Crystal record: Ca3Ag3PSb2 (P-62m)

The starting structure is a calculated one from the Open Quantum Materials Database.

Method
r2SCAN: meta-GGA DFT (VASP), gave the structure
PBEsol: plane-wave DFT (VASP), relaxed for itself
PET-OMat-S: machine-learned potential, relaxed for itself
BEEF-vdW: plane-wave DFT (VASP), relaxed for itself

Computing times, on virtual CPUs of a shared Intel Xeon server
Method | k-points | One run
r2SCAN (VASP) | 5×5×6 | not given
r2SCAN (GPAW) | 5×5×6 | 12 min on 8 CPUs
PBEsol (VASP) | 5×5×6 | not given
BEEF-vdW (VASP) | 5×5×6 | not given
r2SCAN+rVV10 (VASP) | 5×5×6 | not given
B1WC (VASP) | 3×3×4 | not given
HSE06 (VASP) | 3×3×4 | not given
PET-OMat-S | n/a | under 1 s on 1 CPU
One run is the wall time to compute the 9-atom cell from scratch, at fixed geometry with those k-points, plus any analysis of its bands, orbitals and charges, which differs between methods.

The formation energy's elemental references include orthorhombic P. BEEF-vdW is a GGA with nonlocal correlation for dispersion forces, fitted with surface chemistry in mind.

Structure
The crystal is hexagonal (P-62m). Its primitive cell in POSCAR format:
Ca3Ag3PSb2
1.0
7.3906 0 0
-3.6953 6.4004 0
0 0 4.4552
P Ca Ag Sb
1 3 3 2
Direct
0 0 0
0.3919 0 0
0.6081 0.6081 0
0 0.3919 0
0.764 0 0.5
0.236 0.236 0.5
0 0.764 0.5
0.3333 0.6667 0.5
0.6667 0.3333 0.5

Stability
At 0 K, PBEsol finds no imaginary vibration at the zone centre.

Properties
Formation energy (eV/atom): r2SCAN gives −0.791, PBEsol gives −0.717, PET-OMat-S gives −0.678, BEEF-vdW gives −0.674
Volume per atom (Å³): r2SCAN gives 23.42, PBEsol gives 22.42, PET-OMat-S gives 23.80, BEEF-vdW gives 24.36
Bulk modulus (GPa): PBEsol gives 63, PET-OMat-S gives 51
Shear modulus (GPa): PBEsol gives 37, PET-OMat-S gives 32
Debye temperature from elasticity (K): PBEsol gives 293, PET-OMat-S gives 274

It has no band gap in r2SCAN.